Computed properties of VSnSe4 (P3m1)

The starting structure is that of SnS2 (P6_3mc), with S replaced by Se and half of the Sn replaced by V in one ordered arrangement.

How was it computed?
Structure relaxed by PBE+D3(BJ) in a DFT program.

Computing times, on virtual CPUs of a shared Intel Xeon (Granite Rapids) server
Method | k-points | One run
PBE+D3(BJ) | 11×11×3 | 2 min on 2 CPUs
r2SCAN | 11×11×3 | 3.1 min on 2 CPUs
One run is the wall time to compute the 6-atom cell from scratch, at fixed geometry with those k-points, plus any analysis of its bands, orbitals and charges, which differs between methods.

A machine-learned potential finds that this structure, once disturbed, distorts and gains at least 13 meV per atom. The density of states is a broadened average over interpolated bands, and can be 20% or more from the value at the Fermi level itself. Bulk VSnSe4 was computed with parallel spins. At its relaxed geometry under PBE+D3(BJ), the lower of two antiparallel starts ends within 15 meV per magnetic atom, so the true order is left open.

What does the calculation predict?
Method | Formation energy (eV/atom) | Spin moment per atom (μB) | Volume per atom (Å³) | Density of states at E_F (states/eV per atom)
PBE+D3(BJ) | −0.433 | 0.18 | 22.61 | 0.42

It has no band gap in PBE+D3(BJ), and the states at the Fermi level are mainly V d and Se p.

Where are the atoms?
The crystal is trigonal (P3m1). Its primitive cell in extended XYZ format, in Å:
6
Lattice="3.6426 0 0 -1.8213 3.1546 0 0 0 11.8082" pbc="T T T"
V 0 2.103 7.41
Se 1.821 1.052 8.833
Se 0 2.103 3.109
Se 0 0 11.597
Se 0 0 5.975
Sn 1.821 1.052 1.453